Crystal record: Mg5CuNi2O8 (P4/mmm)

The starting structure is a calculated one, made by putting other elements into a structure from the Materials Project or the Crystallography Open Database and relaxing it with the learned potential PET-OMat.

The geometry is from r2SCAN (our DFT code, 500 eV cutoff) under symmetry constraints. Values from PBEsol (our DFT code) and the machine-learned potential MACE-MPA-0 follow a separate relaxation.

Computing times, on virtual CPUs of a shared AMD EPYC server
Method | k-points | One run
r2SCAN (our DFT code) | 8×8×4 | 2.5 min on 1 CPU
PBEsol (our DFT code) | 8×8×4 | 95 s on 1 CPU
OFR2 (VASP) | 8×8×4 | not given
r2SCAN+rVV10 (our DFT code) | 8×8×4 | 72 s on 4 CPUs
MACE-MPA-0 | n/a | under 1 s on 1 CPU
One run is the wall time to compute the 16-atom cell from scratch, at fixed geometry with those k-points, plus any analysis of its bands, orbitals and charges, which differs between methods.

r2SCAN tends to overstate a metal's moments. r2SCAN often misses the gap of magnetic compounds like this one. The density of states is a broadened average over interpolated bands, and can be 20% or more from the value at the Fermi level itself. Bulk Mg5CuNi2O8 was computed with parallel spins. At its relaxed geometry under PBEsol, one antiparallel start ends within 15 meV per magnetic atom, so the true order is left open. That test may not hold for r2SCAN, which finds much larger moments.

The crystal is tetragonal (P4/mmm). Its primitive cell in fractional coordinates:
a, b, c = 4.198, 4.198, 8.373 Å; α, β, γ = 90°, 90°, 90°
O 0 0.5 0.5
O 0.5 0 0.5
O 0 0.5 0
O 0.5 0 0
O 0 0 0.2553
O 0 0 0.7447
O 0.5 0.5 0.2494
O 0.5 0.5 0.7506
Mg 0.5 0.5 0
Mg 0 0.5 0.2514
Mg 0 0.5 0.7486
Mg 0.5 0 0.2514
Mg 0.5 0 0.7486
Ni 0 0 0.5
Ni 0.5 0.5 0.5
Cu 0 0 0

At 0 K, PBEsol finds no imaginary vibration at the zone centre, though MACE-MPA-0 finds it unstable, with imaginary vibration in a supercell of 64 atoms (down to 180i cm⁻¹).

Property | Method and value
Spin moment per atom (μB) | PBEsol gives 0.12
Volume per atom (Å³) | MACE-MPA-0 gives 9.62
Bulk modulus (GPa) | MACE-MPA-0 gives 163
Density of states within 0.4 eV of E_F (states/eV per atom) | PBEsol gives 0.21

The hybrid HSE06 in our DFT code has no result, as its electronic state failed the program's own checks. The hybrid HSE06 in the program VASP has no result, as it failed a test of convergence.